Crystal record: LuScTa2N4O2 (Fmm2)

This crystal was modelled from LaTaN2O (C2/m) by replacing 50% of the La by Lu in an ordered pattern, then replacing La by Sc.

The geometry is from r2SCAN (VASP, 520 eV cutoff) under symmetry constraints. Single-point runs followed with the hybrid HSE06 (VASP). Values from PBEsol (VASP) follow a separate relaxation.

Computing times, on virtual CPUs of a shared Intel Xeon server
Method | k-points | One run
r2SCAN (VASP) | 6×6×6 | 3.8 min on 2 CPUs
PBEsol (VASP) | 6×6×6 | 3.2 min on 1 CPU
r2SCAN+rVV10 (VASP) | 6×6×6 | 9.5 min on 1 CPU
mBEEF (VASP) | 6×6×6 | 7 min on 1 CPU
LC-ωPBE (VASP) | 3×3×3 | 5.6 min on 16 CPUs
HSE06 (VASP) | 3×3×3 | 5.5 min on 16 CPUs
One run is the wall time to compute the 10-atom cell from scratch, at fixed geometry with those k-points, plus any analysis of its bands, orbitals and charges, which differs between methods. Semilocal runs correct the energies, forces and stresses of HSE06 (VASP) for a coarse k-mesh, and a single run's time leaves them out.

A machine-learned potential finds that this structure, once disturbed, distorts and gains at least 121 meV per atom. Optical values are for the mean permittivity over polarisations, from direct transitions, broadened by 0.1 eV or more, and lack excitons, local fields and phonons. They have a k-mesh of their own (10×10×10), which can leave them a few per cent off. For HSE06 they come from the transitions of r2SCAN, all moved by the difference between the direct gaps, which can jump by a few tenths of an eV where that gap changes its k-point or its bands. The onset of absorption is not the band gap. In tests on known crystals, it was typically 23% too low in PBEsol and 8% too low in r2SCAN, but 9% too high with the hybrid HSE06. In tests on transparent crystals, the index at 589 nm was typically 11% too high in PBEsol and 6% too high in r2SCAN, and 3 or 4% off with the hybrid HSE06. The HSE06 k-mesh is coarse, which can put its gap about 0.1 eV off.

Orthorhombic, Fmm2 (No. 42), with a = 7.616 Å, b = 7.690 Å, c = 8.163 Å
N 8b (1/4, 1/4, 0.252), 8d (0.164, 0, 0.010)
O 8c (0, 0.335, 0.009)
Lu 4a (0, 0, 0.754)
Sc 4a (0, 0, 0.219)
Ta 8b (1/4, 1/4, 0.492)

Property | r2SCAN | HSE06 | PBEsol
Band gap (eV) | 1.55 | 2.14 | 1.02
Formation energy (eV/atom) | −2.011 | n/a | −1.860
Volume per atom (Å³) | 11.95 | n/a | 11.77
Onset of strong absorption (10 per μm), in eV | 2.34 | 2.92 | 1.93
Reflectance at 589 nm (%) | 30.9 | 27.0 | 35.6
Refractive index at 589 nm | 3.49 | 3.16 | 3.84

In r2SCAN the gap is indirect; the valence edge is mainly N p; the conduction edge is mainly Ta d. LC-ωPBE typically makes a semiconductor's gap 4.5 eV too wide. The hybrid LC-ωPBE in the program VASP disagrees on the band gap, giving 6.83 eV.

At 0 K, the machine-learned potential MACE-MPA-0+D3(BJ) finds it unstable, with imaginary vibration at the zone centre (down to 229i cm⁻¹).